Relaxed structures: ScAlO3

In ScAlO3, every Sc atom was replaced by La or Bi. Each began in the structure of ScAlO3, and the atoms and the lattice relaxed within its symmetry.

ScAlO3 (P21/m), relaxed in HSE06 (our DFT code):
{"group": "P2_1/m", "cell": {"a": 5.155, "b": 3.234, "c": 7.428, "beta": 107.4}, "sites": [["Al", "2e", 0.4751, 0.75, 0.8344], ["O", "2e", 0.1926, 0.75, 0.6126], ["O", "2e", 0.2356, 0.25, 0.2434], ["O", "2e", 0.3495, 0.25, 0.8936], ["Sc", "2e", 0.0475, 0.75, 0.3257]]}

ScAlO3 (P21/m), relaxed in PBEsol (our DFT code):
{"group": "P2_1/m", "cell": {"a": 5.155, "b": 3.226, "c": 7.438, "beta": 107.39}, "sites": [["Al", "2e", 0.4751, 0.75, 0.8341], ["O", "2e", 0.1931, 0.75, 0.6115], ["O", "2e", 0.2347, 0.25, 0.2444], ["O", "2e", 0.3465, 0.25, 0.894], ["Sc", "2e", 0.048, 0.75, 0.3266]]}

ScAlO3 (P21/m), relaxed in GAM (VASP):
{"group": "P2_1/m", "cell": {"a": 5.223, "b": 3.276, "c": 7.483, "beta": 107.36}, "sites": [["Al", "2e", 0.4759, 0.75, 0.8333], ["O", "2e", 0.1934, 0.75, 0.6119], ["O", "2e", 0.2356, 0.25, 0.2429], ["O", "2e", 0.3544, 0.25, 0.8918], ["Sc", "2e", 0.048, 0.75, 0.3255]]}

ScAlO3 (P21/m), relaxed in r2SCAN+D3(BJ) (our DFT code):
{"group": "P2_1/m", "cell": {"a": 5.139, "b": 3.227, "c": 7.415, "beta": 107.37}, "sites": [["Al", "2e", 0.4752, 0.75, 0.8348], ["O", "2e", 0.1954, 0.75, 0.6118], ["O", "2e", 0.2336, 0.25, 0.2417], ["O", "2e", 0.3487, 0.25, 0.8939], ["Sc", "2e", 0.0474, 0.75, 0.3255]]}

LaAlO3 (P21/m), relaxed in HSE06 (our DFT code):
{"group": "P2_1/m", "cell": {"a": 5.63, "b": 3.906, "c": 6.803, "beta": 110.44}, "sites": [["Al", "2e", 0.4945, 0.75, 0.8449], ["La", "2e", 0.0168, 0.75, 0.2622], ["O", "2e", 0.1948, 0.25, 0.1626], ["O", "2e", 0.1975, 0.75, 0.6342], ["O", "2e", 0.4714, 0.25, 0.8784]]}

LaAlO3 (P21/m), relaxed in GAM (VASP):
{"group": "P2_1/m", "cell": {"a": 5.695, "b": 3.94, "c": 6.929, "beta": 110.68}, "sites": [["Al", "2e", 0.4935, 0.75, 0.8446], ["La", "2e", 0.0241, 0.75, 0.2678], ["O", "2e", 0.1979, 0.75, 0.6344], ["O", "2e", 0.2022, 0.25, 0.1721], ["O", "2e", 0.4666, 0.25, 0.8808]]}

BiAlO3 (P21/m), relaxed in HSE06 (our DFT code):
{"group": "P2_1/m", "cell": {"a": 5.903, "b": 3.616, "c": 6.553, "beta": 109.57}, "sites": [["Al", "2e", 0.4792, 0.75, 0.8272], ["Bi", "2e", 0.1016, 0.75, 0.2968], ["O", "2e", 0.179, 0.75, 0.6334], ["O", "2e", 0.3178, 0.25, 0.3298], ["O", "2e", 0.4444, 0.75, 0.0998]]}

BiAlO3 (P21/m), relaxed in PBEsol (our DFT code):
{"group": "P2_1/m", "cell": {"a": 5.872, "b": 3.593, "c": 6.591, "beta": 110.51}, "sites": [["Al", "2e", 0.4843, 0.75, 0.8268], ["Bi", "2e", 0.0897, 0.75, 0.2915], ["O", "2e", 0.1769, 0.75, 0.6337], ["O", "2e", 0.3173, 0.25, 0.3333], ["O", "2e", 0.433, 0.75, 0.0937]]}

BiAlO3 (P21/m), relaxed in r2SCAN (our DFT code):
{"group": "P2_1/m", "cell": {"a": 5.901, "b": 3.607, "c": 6.562, "beta": 110.11}, "sites": [["Al", "2e", 0.4813, 0.75, 0.8269], ["Bi", "2e", 0.0964, 0.75, 0.2938], ["O", "2e", 0.1784, 0.75, 0.6335], ["O", "2e", 0.3186, 0.25, 0.3319], ["O", "2e", 0.4408, 0.75, 0.0978]]}

BiAlO3 (P21/m), relaxed in GAM (VASP):
{"group": "P2_1/m", "cell": {"a": 6.032, "b": 3.722, "c": 6.682, "beta": 108.78}, "sites": [["Al", "2e", 0.4744, 0.75, 0.8304], ["Bi", "2e", 0.11, 0.75, 0.3039], ["O", "2e", 0.1816, 0.75, 0.639], ["O", "2e", 0.3164, 0.25, 0.3165], ["O", "2e", 0.4635, 0.75, 0.1055]]}

BiAlO3 (P21/m), relaxed in r2SCAN+D3(BJ) (our DFT code):
{"group": "P2_1/m", "cell": {"a": 5.869, "b": 3.585, "c": 6.536, "beta": 110.53}, "sites": [["Al", "2e", 0.4834, 0.75, 0.8264], ["Bi", "2e", 0.0917, 0.75, 0.2906], ["O", "2e", 0.178, 0.75, 0.6326], ["O", "2e", 0.3178, 0.25, 0.3335], ["O", "2e", 0.4358, 0.75, 0.0955]]}

BiAlO3 (P21/m), relaxed in LDA (CP2K):
{"group": "P2_1/m", "cell": {"a": 5.821, "b": 3.568, "c": 6.564, "beta": 111.04}, "sites": [["Al", "2e", 0.4851, 0.75, 0.8283], ["Bi", "2e", 0.0874, 0.75, 0.2907], ["O", "2e", 0.1744, 0.75, 0.6363], ["O", "2e", 0.3214, 0.25, 0.334], ["O", "2e", 0.4348, 0.75, 0.0932]]}
